Relaxed structures: GeSb2Te4

In GeSb2Te4, every Te atom was replaced by S or Se. Each began in the structure of GeSb2Te4, and the atoms and the lattice relaxed within its symmetry.

GeSb2Te4 (I-4m2), unstable to distortion according to a learned potential, relaxed in PW91 (SIESTA):
{"group": "I-4m2", "cell": {"a": 6.146, "c": 12.117}, "sites": [["Ge", "2a", 0, 0, 0], ["Sb", "2b", 0, 0, 0.5], ["Sb", "2d", 0, 0.5, 0.75], ["Te", "4e", 0, 0, 0.2455], ["Te", "4f", 0, 0.5, 0.0059]]}

GeSb2S4 (I-4m2), unstable to distortion according to a learned potential, relaxed in LDA (VASP):
{"group": "I-4m2", "cell": {"a": 5.384, "c": 10.639}, "sites": [["Ge", "2a", 0, 0, 0], ["S", "4e", 0, 0, 0.2468], ["S", "4f", 0, 0.5, 0.0028], ["Sb", "2b", 0, 0, 0.5], ["Sb", "2d", 0, 0.5, 0.75]]}

GeSb2S4 (I-4m2), unstable to distortion according to a learned potential, relaxed in PW91 (SIESTA):
{"group": "I-4m2", "cell": {"a": 5.544, "c": 10.934}, "sites": [["Ge", "2a", 0, 0, 0], ["S", "4e", 0, 0, 0.2483], ["S", "4f", 0, 0.5, 0.0016], ["Sb", "2b", 0, 0, 0.5], ["Sb", "2d", 0, 0.5, 0.75]]}

GeSb2Se4 (I-4m2), unstable to distortion according to a learned potential, relaxed in LDA (VASP):
{"group": "I-4m2", "cell": {"a": 5.616, "c": 11.067}, "sites": [["Ge", "2a", 0, 0, 0], ["Sb", "2b", 0, 0, 0.5], ["Sb", "2d", 0, 0.5, 0.75], ["Se", "4e", 0, 0, 0.246], ["Se", "4f", 0, 0.5, 0.0052]]}

GeSb2Se4 (I-4m2), unstable to distortion according to a learned potential, relaxed in PW91 (SIESTA):
{"group": "I-4m2", "cell": {"a": 5.789, "c": 11.385}, "sites": [["Ge", "2a", 0, 0, 0], ["Sb", "2b", 0, 0, 0.5], ["Sb", "2d", 0, 0.5, 0.75], ["Se", "4e", 0, 0, 0.2472], ["Se", "4f", 0, 0.5, 0.0043]]}
